Relaxed structures: Ga4AsSb3

One point defect at a time was put into Ga4AsSb3: Ga vacancy (site 3 of 4); As vacancy. The perfect cell has 32 atoms. Its lattice was held, and the atoms relaxed.

A neutral Ga vacancy (site 3 of 4) in Ga4AsSb3 (R3m), 32-atom cell, relaxed in PBEsol (VASP):
{"group": "R3m", "cell": {"a": 8.496, "c": 41.597}, "sites": [["As", "3a", 0, 0, 0.4358], ["As", "9b", 0.1668, 0.3335, 0.77], ["Ga", "3a", 0, 0, 0.2497], ["Ga", "3a", 0, 0, 0.4958], ["Ga", "3a", 0, 0, 0.7521], ["Ga", "9b", 0.0021, 0.501, 0.7508], ["Ga", "9b", 0.0119, 0.5059, 0.003], ["Ga", "9b", 0.1667, 0.3334, 0.8292], ["Ga", "9b", 0.1731, 0.3463, 0.5839], ["Sb", "3a", 0, 0, 0.1858], ["Sb", "3a", 0, 0, 0.6881], ["Sb", "3a", 0, 0, 0.9472], ["Sb", "9b", 0.0435, 0.5217, 0.6864], ["Sb", "9b", 0.1674, 0.3348, 0.5196], ["Sb", "9b", 0.1679, 0.3357, 0.2719]]}

A neutral As vacancy in Ga4AsSb3 (R3m), 32-atom cell, relaxed in PBEsol (VASP):
{"group": "R3m", "cell": {"a": 8.496, "c": 41.597}, "sites": [["As", "9b", 0.0027, 0.5014, 0.9399], ["Ga", "3a", 0, 0, 0.2549], ["Ga", "3a", 0, 0, 0.5011], ["Ga", "3a", 0, 0, 0.7486], ["Ga", "3a", 0, 0, 0.9688], ["Ga", "9b", 0.0006, 0.5003, 0.2582], ["Ga", "9b", 0.0021, 0.501, 0.5023], ["Ga", "9b", 0.0069, 0.5034, 0.7465], ["Ga", "9b", 0.0105, 0.5053, 0.9991], ["Sb", "3a", 0, 0, 0.1908], ["Sb", "3a", 0, 0, 0.4349], ["Sb", "3a", 0, 0, 0.6855], ["Sb", "9b", 0.034, 0.517, 0.6823], ["Sb", "9b", 0.1668, 0.3336, 0.7717], ["Sb", "9b", 0.1668, 0.3337, 0.526]]}
